Relaxed structures: CaCd2Zn2Te5

In CaCd2Zn2Te5, every Te atom was replaced by S or Se. Each began in the structure of CaCd2Zn2Te5, and the atoms and the lattice relaxed within its symmetry.

CaCd2Zn2Te5 (R3m), relaxed in LDA (CP2K):
{"group": "R3m", "cell": {"a": 4.452, "c": 56.443}, "sites": [["Ca", "3a", 0, 0, 0.5986], ["Cd", "3a", 0, 0, 0.399], ["Cd", "3a", 0, 0, 0.7998], ["Te", "3a", 0, 0, 0.1511], ["Te", "3a", 0, 0, 0.3497], ["Te", "3a", 0, 0, 0.5446], ["Te", "3a", 0, 0, 0.7505], ["Te", "3a", 0, 0, 0.9566], ["Zn", "3a", 0, 0, 0.003], ["Zn", "3a", 0, 0, 0.1972]]}

CaCd2Zn2S5 (R3m), unstable to distortion according to a learned potential, relaxed in PBEsol (our DFT code):
{"group": "R3m", "cell": {"a": 4.006, "c": 50.397}, "sites": [["Ca", "3a", 0, 0, 0.4009], ["Cd", "3a", 0, 0, 0.1997], ["Cd", "3a", 0, 0, 0.6015], ["S", "3a", 0, 0, 0.044], ["S", "3a", 0, 0, 0.2494], ["S", "3a", 0, 0, 0.455], ["S", "3a", 0, 0, 0.6514], ["S", "3a", 0, 0, 0.8479], ["Zn", "3a", 0, 0, 0.8022], ["Zn", "3a", 0, 0, 0.9981]]}

CaCd2Zn2S5 (R3m), unstable to distortion according to a learned potential, relaxed in r2SCAN (our DFT code):
{"group": "R3m", "cell": {"a": 4.041, "c": 50.779}, "sites": [["Ca", "3a", 0, 0, 0.4008], ["Cd", "3a", 0, 0, 0.1996], ["Cd", "3a", 0, 0, 0.6016], ["S", "3a", 0, 0, 0.0441], ["S", "3a", 0, 0, 0.2494], ["S", "3a", 0, 0, 0.4549], ["S", "3a", 0, 0, 0.6515], ["S", "3a", 0, 0, 0.8478], ["Zn", "3a", 0, 0, 0.8022], ["Zn", "3a", 0, 0, 0.9983]]}

CaCd2Zn2S5 (R3m), unstable to distortion according to a learned potential, relaxed in LDA (CP2K):
{"group": "R3m", "cell": {"a": 3.974, "c": 50.137}, "sites": [["Ca", "3a", 0, 0, 0.401], ["Cd", "3a", 0, 0, 0.1996], ["Cd", "3a", 0, 0, 0.6018], ["S", "3a", 0, 0, 0.0439], ["S", "3a", 0, 0, 0.2493], ["S", "3a", 0, 0, 0.4551], ["S", "3a", 0, 0, 0.6517], ["S", "3a", 0, 0, 0.8475], ["Zn", "3a", 0, 0, 0.8019], ["Zn", "3a", 0, 0, 0.9981]]}

CaCd2Zn2Se5 (R3m), unstable to distortion according to a learned potential, relaxed in PBEsol (our DFT code):
{"group": "R3m", "cell": {"a": 4.192, "c": 52.804}, "sites": [["Ca", "3a", 0, 0, 0.4009], ["Cd", "3a", 0, 0, 0.1999], ["Cd", "3a", 0, 0, 0.6013], ["Se", "3a", 0, 0, 0.0439], ["Se", "3a", 0, 0, 0.2494], ["Se", "3a", 0, 0, 0.455], ["Se", "3a", 0, 0, 0.651], ["Se", "3a", 0, 0, 0.8483], ["Zn", "3a", 0, 0, 0.8023], ["Zn", "3a", 0, 0, 0.9977]]}

CaCd2Zn2Se5 (R3m), unstable to distortion according to a learned potential, relaxed in r2SCAN (our DFT code):
{"group": "R3m", "cell": {"a": 4.228, "c": 53.154}, "sites": [["Ca", "3a", 0, 0, 0.4008], ["Cd", "3a", 0, 0, 0.1998], ["Cd", "3a", 0, 0, 0.6014], ["Se", "3a", 0, 0, 0.044], ["Se", "3a", 0, 0, 0.2494], ["Se", "3a", 0, 0, 0.4549], ["Se", "3a", 0, 0, 0.6512], ["Se", "3a", 0, 0, 0.8482], ["Zn", "3a", 0, 0, 0.8024], ["Zn", "3a", 0, 0, 0.998]]}

CaCd2Zn2Se5 (R3m), unstable to distortion according to a learned potential, relaxed in LDA (CP2K):
{"group": "R3m", "cell": {"a": 4.157, "c": 52.393}, "sites": [["Ca", "3a", 0, 0, 0.5989], ["Cd", "3a", 0, 0, 0.3986], ["Cd", "3a", 0, 0, 0.8002], ["Se", "3a", 0, 0, 0.1519], ["Se", "3a", 0, 0, 0.3488], ["Se", "3a", 0, 0, 0.545], ["Se", "3a", 0, 0, 0.7506], ["Se", "3a", 0, 0, 0.956], ["Zn", "3a", 0, 0, 0.0023], ["Zn", "3a", 0, 0, 0.1979]]}
